Relaxed structures from a DFT study of Y on Si's site in Si2ON2 (Cmc21)

They can include metastable forms and reference structures, such as a clean host or a free molecule. Learned potentials proposed many of the starting structures, and made any amorphous part.

A periodic cell (N32O16Si31Y, charge -1), relaxed in r2SCAN:
80
Lattice="8.8846 -5.5009 0 -8.8846 -5.5009 0 0 -5.5009 -9.712" pbc="T T T"
Si -3.048 -12.875 -9.703
O 4.564 -12.362 -9.654
Si -1.567 -10.192 -9.685
Si -2.789 -7.387 -9.711
O -4.591 -12.407 -9.561
Si 7.03 -10.045 -9.617
O 0.021 -9.93 -9.43
O -0.548 -14.784 -9.143
N 1.982 -11.753 -8.975
N 2.577 -9.034 -8.985
N 1.726 -6.417 -8.957
N -2.017 -11.695 -8.941
N 6.973 -11.639 -8.925
N -5.927 -8.853 -8.902
N -2.475 -8.911 -8.932
N 5.886 -8.933 -8.949
Si -1.551 -11.853 -7.289
Si 1.594 -11.904 -7.305
Si -5.847 -9.102 -7.268
Si 2.827 -9.12 -7.284
Si 1.55 -6.375 -7.308
Si -1.57 -6.273 -7.252
Si -2.794 -9.075 -7.239
Si 5.875 -9.052 -7.234
O 0.012 -12.246 -7.094
O -0.022 -6.569 -6.884
O -4.317 -9.463 -6.825
O 4.357 -9.42 -6.813
N 1.888 -10.368 -6.566
N -6.87 -10.349 -6.592
N 2.553 -13.11 -6.541
N -2.517 -13.049 -6.518
N -1.822 -10.312 -6.526
N 6.868 -10.279 -6.52
N 2.472 -7.604 -6.547
N -2.477 -7.544 -6.512
Si 1.61 -10.224 -4.871
Si -6.004 -7.498 -4.882
Si 2.907 -7.456 -4.902
Si -1.565 -4.657 -4.867
Si 1.599 -4.735 -4.916
Si -1.507 -10.151 -4.839
Si -2.861 -7.41 -4.842
Si 6.047 -7.387 -4.835
O 0.026 -4.396 -4.683
O 0.058 -9.828 -4.557
O -4.441 -7.142 -4.579
O 4.468 -7.073 -4.615
N 1.883 -11.802 -4.218
N 2.611 -8.984 -4.196
N -1.92 -11.644 -4.073
N -6.372 -9.011 -4.135
N -2.442 -8.91 -4.087
N 6.478 -8.883 -4.087
N 1.951 -6.244 -4.125
N -1.97 -6.15 -4.081
Si 2.98 -9.129 -2.523
Si -7.264 -6.387 -2.523
Si 2.848 -3.655 -2.456
Si -2.89 -9.065 -2.43
Si 1.576 -6.418 -2.447
Si -1.581 -6.345 -2.41
Si 7.349 -6.273 -2.392
Si -2.758 -3.548 -2.419
O 0.037 -12.056 -2.168
O -4.453 -9.443 -2.239
O 4.557 -9.327 -2.212
O -0.011 -6.735 -2.215
N 2.116 -10.417 -1.981
N -6.449 -7.673 -1.715
N 2.494 -7.667 -1.669
N -2.56 -7.552 -1.652
N 1.944 -4.908 -1.689
N -1.89 -4.822 -1.655
N -1.994 -10.293 -1.621
N 6.524 -7.572 -1.647
Y 1.292 -9.932 -0.073
Si 3.035 -7.404 -0.014
Si 1.602 -4.747 -0.005
Si 2.763 -1.964 -0.024

A periodic cell (N32O16Si31Y, charge +1), relaxed in r2SCAN:
80
Lattice="8.8846 -5.5009 0 -8.8846 -5.5009 0 0 -5.5009 -9.712" pbc="T T T"
O -4.336 -12.824 -9.585
Si 2.882 -12.811 -9.615
Si 1.508 -10.151 -9.645
Si 2.866 -7.521 -9.617
O 4.467 -12.326 -9.52
Y -4.748 -10.415 -9.474
O -0.09 -9.806 -9.513
N 7.13 -11.709 -9.082
N -2.14 -14.497 -9.019
N -2.062 -11.654 -8.981
N -2.667 -8.937 -9.023
N 2.744 -14.302 -8.881
N 1.893 -11.627 -8.863
N -6.476 -11.661 -8.783
N 2.404 -8.949 -8.845
Si 6.101 -9.141 -7.383
Si -1.468 -6.332 -7.363
Si -1.608 -11.837 -7.3
Si -2.876 -9.05 -7.28
Si 1.705 -6.281 -7.268
Si 1.552 -11.788 -7.197
O 4.496 -9.418 -7.226
Si 2.887 -9.079 -7.196
Si -6.068 -8.996 -7.221
O 0.104 -6.64 -7.159
O -4.447 -9.486 -7.06
O -0.038 -12.118 -7.037
N -2.54 -13.11 -6.592
N 6.98 -10.358 -6.565
N -1.963 -10.316 -6.582
N -2.473 -7.541 -6.588
N -6.945 -10.265 -6.454
N 2.446 -13.024 -6.414
N 1.984 -10.314 -6.396
N 2.493 -7.59 -6.41
Si -1.625 -10.217 -4.896
Si 5.91 -7.486 -4.92
Si -2.896 -7.427 -4.903
Si -1.621 -4.692 -4.874
Si 1.517 -4.612 -4.802
Si 1.523 -10.151 -4.746
Si -6.056 -7.364 -4.748
Si 2.784 -7.401 -4.744
O -0.071 -9.887 -4.606
O -4.456 -7.065 -4.611
O 4.378 -7.118 -4.55
O -0.074 -4.29 -4.569
N -1.999 -11.762 -4.206
N -2.585 -8.974 -4.185
N 6.189 -9.027 -4.136
N -1.946 -6.217 -4.135
N -6.456 -8.872 -4.017
N 1.89 -6.117 -4.026
N 1.93 -11.625 -3.927
N 2.343 -8.875 -3.94
Si -2.906 -9.127 -2.503
Si 7.192 -6.438 -2.537
Si -1.629 -6.328 -2.465
Si -3.124 -3.622 -2.461
Si 1.523 -6.226 -2.357
Si 2.826 -3.519 -2.362
Si -7.513 -6.359 -2.3
O -4.477 -9.331 -2.166
Si 2.493 -9.018 -2.238
O -0.161 -1.376 -2.2
O -0.065 -6.452 -2.108
O 4.141 -9.507 -1.959
N -1.994 -10.407 -1.807
N 6.202 -7.619 -1.751
N -2.409 -7.658 -1.738
N -2.219 -4.875 -1.664
N 1.344 -10.24 -1.597
N -6.454 -7.517 -1.567
N 2.38 -7.475 -1.559
N 1.929 -4.751 -1.587
O 0.391 -9.939 -0.516
Si -1.277 -10.241 -0.252
Si -2.714 -7.562 -0.069
Si 5.986 -7.322 -0.061
Si -1.633 -4.654 -0.051

A periodic cell (N32O16Si31Y, charge +1, atomic moments summing to 1.5 μB), relaxed in r2SCAN:
80
Lattice="8.8846 -5.5009 0 -8.8846 -5.5009 0 0 -5.5009 -9.712" pbc="T T T"
Si 2.831 -12.863 -9.697
Y -4.904 -10.397 -9.697
Si 1.492 -10.2 -9.7
Si 2.8 -7.561 -9.687
O 4.411 -12.396 -9.647
O -4.446 -12.699 -9.522
O -0.083 -9.806 -9.472
O 0.069 -15.427 -9.422
N -2.062 -11.657 -8.952
N 6.925 -11.712 -8.96
N -2.713 -8.968 -9.005
N -2.429 -14.456 -8.943
N 2.724 -14.327 -8.909
N -6.697 -11.699 -8.906
N 1.849 -11.686 -8.934
N 2.448 -9.015 -8.923
Si -1.619 -11.826 -7.274
Si 1.528 -11.82 -7.255
Si -2.928 -9.074 -7.255
Si 6.006 -9.095 -7.28
Si -6.085 -9.026 -7.257
Si -1.576 -6.335 -7.297
Si 1.564 -6.277 -7.331
Si 2.834 -9.081 -7.248
O 4.423 -9.397 -7.082
O -0.002 -6.673 -7.11
O -0.051 -12.142 -7.04
O -4.49 -9.51 -7.02
N -2.546 -13.069 -6.534
N 2.451 -13.041 -6.473
N -7.007 -10.284 -6.521
N -1.962 -10.302 -6.541
N 1.92 -10.32 -6.487
N 6.918 -10.336 -6.525
N -2.538 -7.566 -6.54
N 2.466 -7.551 -6.527
Si -1.586 -10.171 -4.859
Si -2.906 -7.432 -4.857
Si 2.829 -7.378 -4.866
Si 5.968 -7.407 -4.862
Si -1.617 -4.678 -4.857
Si 1.51 -4.654 -4.856
Si 1.554 -10.17 -4.821
Si -6.048 -7.419 -4.814
O -0.019 -9.846 -4.585
O -4.471 -7.108 -4.585
O 4.404 -7.06 -4.595
O -0.06 -4.325 -4.571
N -1.954 -11.69 -4.115
N -6.434 -8.934 -4.085
N -2.532 -8.945 -4.111
N 2.479 -8.899 -4.105
N 6.309 -8.94 -4.115
N -1.99 -6.186 -4.105
N 1.881 -6.165 -4.099
N 1.937 -11.672 -4.042
Si -2.906 -9.115 -2.438
Si 2.795 -8.984 -2.443
Si -7.319 -6.35 -2.364
Si -1.637 -6.339 -2.44
Si 1.498 -6.307 -2.432
Si 7.311 -6.307 -2.442
Si 2.83 -3.619 -2.427
Si -2.878 -3.534 -2.446
O -0.007 -12.089 -2.152
O -4.479 -9.43 -2.184
O -0.073 -6.598 -2.164
O 4.406 -9.294 -2.061
N 2.223 -10.415 -1.689
N -1.974 -10.329 -1.669
N -2.527 -7.597 -1.688
N 6.422 -7.571 -1.682
N 2.398 -7.541 -1.661
N -2.09 -4.848 -1.653
N 1.882 -4.823 -1.655
N -6.433 -7.63 -1.641
Si -2.826 -7.503 -0.015
Si -1.633 -4.658 -0.006
Si 7.383 -4.714 -0.004
Si -2.932 -1.857 -0.039

A periodic cell (N32O16Si31Y, charge +3), relaxed in r2SCAN:
80
Lattice="8.8846 -5.5009 0 -8.8846 -5.5009 0 0 -5.5009 -9.712" pbc="T T T"
Si -2.834 -12.926 -9.68
Si -1.604 -10.172 -9.699
O 4.418 -12.552 -9.621
O -4.395 -12.5 -9.578
Si 7.202 -10.176 -9.608
Si 1.515 -10.043 -9.611
O -0.151 -15.203 -9.49
O -0.04 -9.727 -9.53
N -1.883 -11.697 -8.943
N 6.845 -11.69 -8.917
N 1.947 -11.58 -8.925
N -2.56 -8.953 -8.946
N 6.229 -8.946 -8.918
N 2.457 -8.785 -8.902
N -6.052 -10.242 -8.846
N -6.544 -11.38 -8.727
Si -1.521 -11.854 -7.26
Si 1.603 -11.876 -7.26
Si -2.844 -9.118 -7.255
Si -1.615 -6.344 -7.273
Si -5.991 -9.289 -7.197
Si 2.853 -9.057 -7.225
Si 5.976 -9.074 -7.23
O -0.019 -6.718 -7.202
Si 1.522 -6.323 -7.129
O 0.042 -12.232 -7.039
O -4.408 -9.535 -6.976
O 4.407 -9.4 -6.95
N -6.342 -7.683 -6.626
N -2.504 -13.056 -6.514
N -1.833 -10.313 -6.515
N 1.917 -10.331 -6.521
N 6.946 -10.325 -6.512
N -2.506 -7.598 -6.511
N 2.491 -7.55 -6.471
N 1.834 -4.833 -6.395
Si -6.016 -7.509 -4.902
Si -2.882 -7.453 -4.851
Si -1.51 -10.179 -4.833
Si 1.636 -10.201 -4.827
Si 2.931 -7.418 -4.82
Si 6.03 -7.396 -4.842
Si -1.616 -4.677 -4.835
Si 1.499 -4.68 -4.756
O -4.459 -7.2 -4.6
O 4.471 -7.008 -4.563
O 0.063 -9.809 -4.394
O -0.055 -4.397 -4.449
N 1.928 -11.777 -4.187
N -1.895 -11.684 -4.09
N -2.452 -8.944 -4.073
N 2.608 -8.949 -4.106
N 6.366 -8.921 -4.1
N -2 -6.191 -4.089
N 1.933 -6.206 -4.079
N -6.412 -8.979 -4.045
Si 1.539 -6.363 -2.473
Si -7.26 -6.336 -2.482
Si 3.018 -9.165 -2.432
Si -2.891 -9.093 -2.427
Si -1.634 -6.315 -2.435
Si 7.332 -6.333 -2.42
Si -2.793 -3.557 -2.423
Si 2.897 -3.6 -2.398
O 0.033 -11.985 -2.164
O -0.024 -6.733 -2.198
O -4.436 -9.407 -2.132
O 4.548 -9.334 -2.067
N 2.025 -10.349 -1.853
N -1.947 -10.31 -1.655
Y 0.204 -9.107 -1.746
N 2.387 -7.649 -1.679
N -1.917 -4.83 -1.669
N -6.456 -7.624 -1.646
N -2.397 -7.632 -1.636
N 6.475 -7.577 -1.649
N 2.159 -5.005 -1.508
Si 2.974 -6.673 -0.406
Si -2.861 -1.944 -0.005
Si 2.947 -1.857 -0.043

A periodic cell (N32O16Si31Y, atomic moments summing to 0.8 μB), relaxed in r2SCAN:
80
Lattice="8.8846 -5.5009 0 -8.8846 -5.5009 0 0 -5.5009 -9.712" pbc="T T T"
Si -3.046 -12.845 -9.708
Si -1.549 -10.189 -9.681
Si -2.784 -7.401 -9.708
O -4.597 -12.405 -9.578
O 4.554 -12.429 -9.645
Si 6.997 -10.052 -9.614
O 0.038 -9.933 -9.423
O -0.594 -14.747 -9.12
N 1.99 -11.76 -8.979
N 2.588 -9.039 -8.986
N 1.723 -6.404 -8.966
N -2.019 -11.685 -8.934
N 6.958 -11.632 -8.922
N -6.029 -8.89 -8.926
N -2.454 -8.912 -8.93
N 5.891 -8.911 -8.932
Si 1.588 -11.914 -7.312
Si -1.555 -11.842 -7.281
Si -5.879 -9.125 -7.288
Si 2.831 -9.128 -7.284
Si 1.54 -6.381 -7.309
Si -2.801 -9.072 -7.244
Si 5.883 -9.041 -7.203
Si -1.58 -6.273 -7.245
O 0.008 -12.24 -7.097
O -4.335 -9.459 -6.881
O -0.03 -6.579 -6.899
O 4.362 -9.418 -6.812
N -6.875 -10.366 -6.586
N 1.893 -10.378 -6.572
N 2.465 -7.613 -6.55
N 2.542 -13.125 -6.547
N -2.517 -13.038 -6.507
N -1.832 -10.304 -6.519
N 6.875 -10.274 -6.515
N -2.491 -7.541 -6.512
Si 1.603 -10.226 -4.887
Si -5.991 -7.508 -4.892
Si 2.906 -7.454 -4.907
Si -1.554 -4.654 -4.863
Si 1.601 -4.742 -4.914
Si -1.511 -10.143 -4.836
Si -2.86 -7.402 -4.841
Si 6.052 -7.38 -4.824
O 0.035 -4.396 -4.673
O 0.06 -9.834 -4.55
O -4.442 -7.135 -4.577
O 4.466 -7.09 -4.606
N 1.884 -11.804 -4.218
N 2.611 -8.996 -4.194
N -1.918 -11.635 -4.061
N -6.364 -9.016 -4.137
N -2.44 -8.9 -4.083
N 6.498 -8.874 -4.084
N 1.951 -6.252 -4.126
N -1.967 -6.144 -4.08
Si 3.035 -9.11 -2.533
Si -7.256 -6.417 -2.53
Si 1.573 -6.425 -2.451
Si 2.853 -3.67 -2.462
Si -2.891 -9.046 -2.429
Si -1.572 -6.339 -2.412
Si 7.347 -6.251 -2.384
Si -2.717 -3.539 -2.416
O -4.451 -9.425 -2.225
O 4.594 -9.304 -2.202
O -0.007 -6.749 -2.213
O 0.053 -11.945 -2.13
N 2.206 -10.447 -2.002
N -6.474 -7.692 -1.705
N 2.49 -7.681 -1.68
N 1.951 -4.917 -1.691
N -1.864 -4.817 -1.652
N -2.007 -10.277 -1.611
N 6.561 -7.565 -1.637
N -2.558 -7.538 -1.648
Y 1.199 -9.958 -0.137
Si 3.014 -7.432 -0.018
Si 1.61 -4.755 -0.006
Si 2.761 -1.969 -0.015

A periodic cell (N32O16Si31Y, charge +2, atomic moments summing to 0.7 μB), relaxed in r2SCAN:
80
Lattice="8.8846 -5.5009 0 -8.8846 -5.5009 0 0 -5.5009 -9.712" pbc="T T T"
O -4.341 -12.804 -9.584
Si 2.884 -12.821 -9.605
Si 1.52 -10.155 -9.647
Si 2.865 -7.519 -9.62
O 4.472 -12.357 -9.489
O -0.073 -9.805 -9.505
Y -4.692 -10.431 -9.399
N 7.124 -11.716 -9.072
N -2.154 -14.487 -9.011
N -2.063 -11.649 -8.97
N -2.64 -8.941 -9.012
N 2.711 -14.327 -8.9
N 1.897 -11.632 -8.868
N 2.418 -8.95 -8.854
N -6.505 -11.646 -8.814
Si 6.093 -9.136 -7.362
Si -1.605 -11.837 -7.288
Si -2.863 -9.047 -7.27
Si -1.47 -6.331 -7.343
Si 1.698 -6.28 -7.277
Si 1.551 -11.792 -7.202
O 4.494 -9.423 -7.219
Si 2.888 -9.082 -7.202
Si -6.078 -8.997 -7.233
O 0.102 -6.641 -7.169
O -4.445 -9.488 -7.094
O -0.036 -12.125 -7.033
N -2.545 -13.105 -6.584
N 6.985 -10.352 -6.559
N -1.955 -10.313 -6.571
N -2.478 -7.536 -6.581
N -6.946 -10.268 -6.461
N 2.455 -13.024 -6.421
N 1.976 -10.313 -6.402
N 2.496 -7.586 -6.425
Si -1.63 -10.214 -4.886
Si 5.901 -7.487 -4.915
Si -2.895 -7.416 -4.895
Si -1.613 -4.688 -4.867
Si 1.515 -10.156 -4.759
Si -6.045 -7.368 -4.756
Si 2.778 -7.392 -4.758
Si 1.515 -4.612 -4.809
O -0.074 -9.898 -4.563
O -4.454 -7.053 -4.6
O -0.07 -4.278 -4.565
O 4.368 -7.131 -4.541
N -2.017 -11.757 -4.199
N -2.586 -8.966 -4.181
N 6.193 -9.025 -4.129
N -1.934 -6.214 -4.13
N -6.45 -8.874 -4.025
N 1.884 -6.119 -4.032
N 1.922 -11.628 -3.932
N 2.338 -8.881 -3.944
Si -2.918 -9.106 -2.507
Si 7.16 -6.439 -2.536
Si -1.612 -6.33 -2.462
Si -3.098 -3.637 -2.456
Si 1.527 -6.225 -2.361
Si 2.829 -3.533 -2.374
Si 2.587 -8.976 -2.267
Si -7.522 -6.433 -2.335
O -4.478 -9.326 -2.154
O 8.702 -6.842 -2.188
O -0.052 -6.477 -2.095
O -4.727 -4.038 -1.936
N -2.023 -10.404 -1.801
N -2.407 -7.652 -1.732
N 6.194 -7.625 -1.743
N -2.192 -4.877 -1.657
N 1.348 -10.251 -1.564
N -6.458 -7.528 -1.571
N 2.411 -7.466 -1.564
N 1.931 -4.753 -1.592
O 0.365 -9.825 -0.737
Si -1.401 -10.257 -0.229
Si -2.718 -7.545 -0.068
Si -2.9 -1.846 -0.051
Si -1.61 -4.657 -0.043

A periodic cell (N32O16Si31Y, charge -1), relaxed in r2SCAN:
80
Lattice="8.8846 -5.5009 0 -8.8846 -5.5009 0 0 -5.5009 -9.712" pbc="T T T"
Si -3.062 -12.867 -9.705
Si -1.561 -10.192 -9.684
O -4.616 -12.435 -9.579
Si 7.027 -10.019 -9.639
O 0.03 -9.96 -9.419
O -0.528 -14.734 -9.302
N 1.999 -11.782 -8.973
N 2.582 -9.068 -8.984
N -2.043 -11.681 -8.939
N 6.972 -11.609 -8.921
N -5.942 -8.885 -8.904
N -2.455 -8.899 -8.931
N 5.909 -8.913 -8.931
N 1.706 -6.455 -8.949
Si 1.588 -11.927 -7.31
Si -1.562 -11.842 -7.291
Si -5.858 -9.127 -7.271
Si 2.834 -9.148 -7.284
Si 1.546 -6.404 -7.302
Si -1.572 -6.265 -7.251
Si -2.797 -9.065 -7.244
Si 5.881 -9.042 -7.224
O 0 -12.245 -7.113
O -0.029 -6.585 -6.876
O -4.318 -9.457 -6.829
O 4.367 -9.436 -6.81
N -6.86 -10.386 -6.587
N 1.896 -10.395 -6.565
N -2.524 -13.034 -6.513
N -1.823 -10.299 -6.526
N 6.89 -10.262 -6.523
N -6.359 -7.64 -6.539
N 2.472 -7.635 -6.541
N -2.494 -7.529 -6.517
Si 1.609 -10.239 -4.875
Si -6.028 -7.519 -4.883
Si 2.92 -7.487 -4.898
Si 1.609 -4.773 -4.915
Si -1.552 -4.659 -4.869
Si -1.504 -10.134 -4.84
Si -2.884 -7.402 -4.848
Si 6.067 -7.378 -4.828
O 0.039 -4.439 -4.675
O 0.064 -9.806 -4.564
O -4.467 -7.146 -4.584
O 4.48 -7.094 -4.605
N 1.848 -11.823 -4.216
N 2.628 -9.018 -4.187
N -1.895 -11.633 -4.067
N -6.383 -9.034 -4.139
N -2.457 -8.901 -4.091
N 6.534 -8.864 -4.089
N 1.961 -6.279 -4.122
N -1.998 -6.14 -4.084
Si 3.047 -9.146 -2.523
Si -7.216 -6.378 -2.513
Si 2.809 -3.684 -2.459
Si -2.928 -9.051 -2.437
Si 1.563 -6.461 -2.449
Si -1.594 -6.347 -2.417
Si 7.376 -6.22 -2.382
Si -2.681 -3.515 -2.42
O -4.489 -9.419 -2.246
O 4.627 -9.184 -2.222
O -0.029 -6.763 -2.243
O 0.083 -11.807 -2.104
N 2.369 -10.513 -1.937
N -6.533 -7.729 -1.703
N 2.461 -7.719 -1.665
N -2.585 -7.541 -1.657
N 1.936 -4.954 -1.689
N -1.869 -4.82 -1.657
N -2.076 -10.289 -1.625
N 6.653 -7.568 -1.629
Y 1.313 -9.985 -0.135
Si 3.037 -7.441 -0.023
O 4.575 -6.906 -0.002
Si 1.608 -4.782 -0.003
Si 2.739 -1.998 -0.025
Si -2.756 -1.876 -0.008

A periodic cell (N64O32Si63Y, charge +1, atomic moments summing to 1.5 μB), relaxed in r2SCAN:
160
Lattice="-8.8846 0 9.712 8.8846 0 9.712 -8.8846 11.0019 0" pbc="T T T"
N -6.357 7.466 0.779
Si -2.848 1.911 2.431
Si -1.556 4.665 2.431
Si -7.268 10.225 2.367
Si -6.02 7.415 2.465
O -8.841 9.851 2.581
O -4.44 7.094 2.693
N -1.926 0.667 3.178
N 1.931 0.719 3.186
N -2.489 3.425 3.182
N -6.95 6.169 3.194
N -6.391 8.94 3.19
Si -1.564 0.817 4.845
Si -6.003 3.609 4.846
Si -2.861 3.585 4.848
Si -11.74 9.072 4.84
Si 1.568 0.837 4.855
Si -7.315 6.339 4.864
Si -1.56 6.328 4.856
Si -6.018 9.09 4.856
O -0.006 1.163 5.131
O -4.429 3.922 5.109
O -8.886 6.662 5.111
O -4.441 9.414 5.112
N -6.357 2.087 5.595
N -2.518 2.055 5.599
N 2.495 2.074 5.622
N -6.942 4.828 5.613
N -1.919 4.81 5.605
N -6.381 7.576 5.613
N -2.5 7.562 5.605
N -10.818 10.312 5.608
N -6.946 10.329 5.613
Si 2.875 1.914 7.288
Si -6.04 2.012 7.259
Si -2.822 1.953 7.267
Si -7.329 4.704 7.283
Si -1.533 4.683 7.272
Si 1.594 4.656 7.292
Si -11.747 7.397 7.266
Si -6.007 7.434 7.285
Si -2.865 7.416 7.28
Si -10.447 10.155 7.27
Si -7.304 10.184 7.285
Si -1.57 10.181 7.286
O 4.444 1.573 7.524
O 0.024 4.336 7.534
O -8.893 4.355 7.522
O -4.436 7.101 7.535
O -4.428 1.682 7.641
O -8.881 9.88 7.553
N -6.63 0.583 7.999
N 1.93 0.69 8.047
N -2.43 3.425 8.032
N 2.521 3.421 8.048
N -6.412 3.467 8.042
N -10.831 6.167 8.038
N -6.947 6.204 8.042
N -1.928 6.178 8.036
N -11.345 8.901 8.028
N -6.382 8.944 8.039
N -2.483 8.925 8.031
N -2.013 0.648 8.055
N 1.96 6.154 8.053
Y -4.906 0.599 9.714
Si -1.576 0.831 9.709
Si 1.566 0.829 9.717
Si 7.325 0.807 9.71
Si -11.746 3.573 9.706
Si -2.872 3.636 9.68
Si 2.876 3.556 9.723
Si -5.99 3.654 9.726
Si -10.442 6.302 9.707
Si -1.557 6.324 9.711
Si 1.571 6.271 9.72
Si -7.313 6.356 9.718
Si -14.95 8.943 9.733
Si -11.692 9.003 9.694
Si -6.014 9.09 9.711
Si -2.873 9.065 9.702
O -4.408 4.111 9.788
O -13.304 9.333 9.854
O -0.024 1.173 9.968
O 4.451 3.875 9.982
O -8.887 6.678 9.951
O 0.013 6.65 9.962
O -4.441 9.406 9.952
O -8.895 1.188 10.074
N -2.654 2.031 10.419
N 2.497 2.052 10.479
N 6.414 2.065 10.465
N -6.125 2.191 10.51
N -10.811 4.801 10.466
N -1.891 4.794 10.466
N 1.917 4.769 10.475
N -6.946 4.858 10.482
N -11.369 7.537 10.482
N -6.384 7.588 10.475
N -2.502 7.552 10.457
N -15.561 10.3 10.502
N -10.906 10.337 10.472
N -6.954 10.323 10.468
N -1.951 10.303 10.452
Si 2.884 1.911 12.147
Si -1.563 4.667 12.147
Si -6.009 7.433 12.146
Si -2.859 7.424 12.134
Si -10.465 10.171 12.15
Si -7.31 10.172 12.143
Si -1.532 10.168 12.114
Si -2.889 1.918 12.166
Si -6.04 1.981 12.161
Si -7.302 4.692 12.153
Si 1.568 4.655 12.153
Si -11.755 7.408 12.159
O -4.449 1.476 12.384
O 4.46 1.587 12.37
O -8.872 4.35 12.399
O -0.001 4.316 12.423
O -4.434 7.117 12.394
O -8.892 9.846 12.35
N -1.915 0.696 12.884
N 1.953 0.675 12.911
N -2.53 3.432 12.882
N 2.519 3.429 12.893
N -6.369 3.472 12.936
N -10.817 6.175 12.898
N -6.941 6.201 12.904
N -1.936 6.176 12.887
N -11.393 8.934 12.894
N -6.386 8.941 12.906
N -2.461 8.93 12.887
Si -1.551 0.826 14.572
Si 1.593 0.822 14.584
Si -6.011 3.588 14.6
Si -2.871 3.575 14.574
Si -7.308 6.332 14.574
Si -1.566 6.324 14.56
Si -11.758 9.078 14.576
Si -5.998 9.075 14.575
O 0.022 1.15 14.831
O -4.434 3.898 14.843
O -8.878 6.663 14.827
O -4.426 9.409 14.811
N -2.49 2.061 15.314
N -6.932 4.83 15.339
N -1.935 4.813 15.312
N -6.371 7.565 15.325
N -2.502 7.559 15.309
N -10.807 10.313 15.316
N -6.922 10.312 15.355
Si -2.873 1.913 16.991
Si -1.579 4.662 16.988
Si -6.01 7.383 16.991
Si -7.297 10.145 17.041
O -4.433 7.093 17.242
O -8.872 9.924 17.276
N -1.953 0.679 17.749
N -2.511 3.427 17.742
N -6.416 8.864 17.771

A periodic cell (N64O32Si63Y, charge +3), relaxed in r2SCAN:
160
Lattice="-8.8846 0 9.712 8.8846 0 9.712 -8.8846 11.0019 0" pbc="T T T"
Si -2.909 3.588 0.027
N -6.44 7.703 0.762
Si -1.563 4.67 2.427
Si -6.02 7.458 2.428
Si -2.925 1.927 2.474
O -8.888 9.814 2.504
Si -7.339 10.171 2.594
O -4.454 7.119 2.652
N -1.93 0.69 3.183
N -2.502 3.443 3.184
N -6.968 6.228 3.164
N -6.39 8.931 3.258
N 1.885 0.637 3.35
Si -5.959 3.599 4.803
Si -1.54 6.341 4.837
Si -7.324 6.359 4.83
Si -1.587 0.829 4.866
Si -2.849 3.608 4.86
Si -11.76 9.088 4.859
Si -5.999 9.069 4.934
Si 1.531 0.805 4.998
O -4.417 3.978 5.114
O -0.03 1.14 5.206
O -8.889 6.641 5.155
O -4.43 9.392 5.155
N -6.946 4.827 5.548
N -6.301 2.085 5.556
N -2.5 2.086 5.598
N 2.482 2.061 5.648
N -1.901 4.835 5.599
N -2.467 7.578 5.603
N -10.826 10.318 5.615
N -6.378 7.536 5.664
N -6.944 10.285 5.691
Si -5.874 1.864 7.222
Si -7.331 4.668 7.163
Si -2.773 1.947 7.28
Si 2.83 1.928 7.322
Si -1.513 4.698 7.265
Si 1.604 4.686 7.271
Si -5.934 7.401 7.315
Si -2.809 7.424 7.275
Si -11.767 7.454 7.278
Si -10.438 10.175 7.284
Si -1.587 10.175 7.286
Si -7.322 10.137 7.351
O 4.404 1.589 7.549
O -8.908 4.308 7.479
O 0.043 4.363 7.519
O -4.341 1.676 7.582
O -4.379 7.08 7.556
O -8.886 9.805 7.57
N -6.9 0.725 7.845
Y -8.709 1.943 7.942
N -1.887 0.69 8.038
N -6.475 3.382 7.962
N -2.41 3.449 8.027
N -10.865 6.181 8.031
N -1.893 6.195 8.035
N 1.955 6.208 8.031
N -11.362 8.94 8.041
N -2.48 8.938 8.042
N 1.933 0.664 8.071
N 2.498 3.445 8.05
N -6.418 8.857 8.086
N -6.704 5.985 8.166
Si -5.884 4.315 9.26
Si -1.55 0.844 9.716
Si 1.572 0.85 9.743
Si -2.805 3.596 9.677
Si 2.862 3.62 9.718
Si -10.505 6.329 9.705
Si -1.553 6.345 9.712
Si 1.57 6.385 9.7
Si -14.81 9.123 9.652
Si -11.697 9.095 9.711
Si -6.026 9.082 9.747
Si -2.885 9.064 9.712
Si 7.185 0.851 9.796
O -4.426 3.998 9.771
Si -7.365 6.381 9.778
O -8.92 6.701 9.836
O -9.056 1.352 9.897
O 4.429 4.008 9.91
O -13.271 9.447 9.93
O -4.455 9.388 9.941
O 0.008 1.198 10.003
O 0.006 6.699 9.97
N -6.96 4.828 10.45
N -2.525 2.082 10.454
N 2.521 2.096 10.472
N 6.196 2.062 10.492
N -10.805 4.806 10.455
N -1.932 4.834 10.469
N 1.954 4.884 10.463
N -11.389 7.577 10.469
N -6.393 7.566 10.493
N -2.501 7.567 10.464
N -10.793 10.336 10.478
N -6.949 10.328 10.483
N -2.011 10.326 10.476
N -6.051 0.761 10.582
N -15.42 10.613 10.7
Si -2.83 1.918 12.138
Si -7.287 4.612 12.134
Si -1.558 4.68 12.139
Si 1.569 4.705 12.124
Si -11.757 7.434 12.143
Si -2.854 7.423 12.141
Si -1.603 10.178 12.131
Si -5.995 1.714 12.246
Si 2.853 1.937 12.151
Si -5.99 7.403 12.159
Si -10.429 10.172 12.151
Si -7.316 10.165 12.155
O -8.867 4.335 12.349
O -4.4 1.516 12.408
O 0.009 4.341 12.387
O -4.421 7.075 12.38
O -8.875 9.799 12.414
O 4.403 1.583 12.497
N -6.379 3.313 12.813
N -1.859 0.708 12.903
N 1.877 0.708 12.888
N -2.5 3.436 12.881
N 2.519 3.475 12.864
N -6.895 6.123 12.881
N -10.816 6.191 12.879
N -1.917 6.19 12.894
N -6.363 8.921 12.877
N -2.489 8.932 12.902
N -11.402 8.955 12.891
Si -6.03 3.531 14.54
Si -2.883 3.579 14.543
Si -6.002 9.064 14.545
Si -1.543 0.837 14.584
Si 1.607 0.825 14.575
Si -7.287 6.31 14.552
Si -1.581 6.345 14.566
Si -11.743 9.083 14.569
O -4.459 3.856 14.771
O -8.853 6.666 14.78
O -4.442 9.42 14.819
O 0.029 1.212 15.016
N -2.485 2.081 15.334
N -6.926 4.795 15.294
N -1.976 4.826 15.311
N -6.359 7.554 15.305
N -2.508 7.575 15.322
N -10.815 10.331 15.322
N -6.974 10.278 15.258
Si -2.945 1.92 16.981
Si -1.66 4.703 16.975
Si -6.014 7.438 16.979
Si -7.275 10.218 16.955
O -4.447 7.146 17.267
O -8.877 10.036 17.26
N -1.964 0.715 17.748
N -6.402 8.965 17.74
N -2.441 3.39 17.774
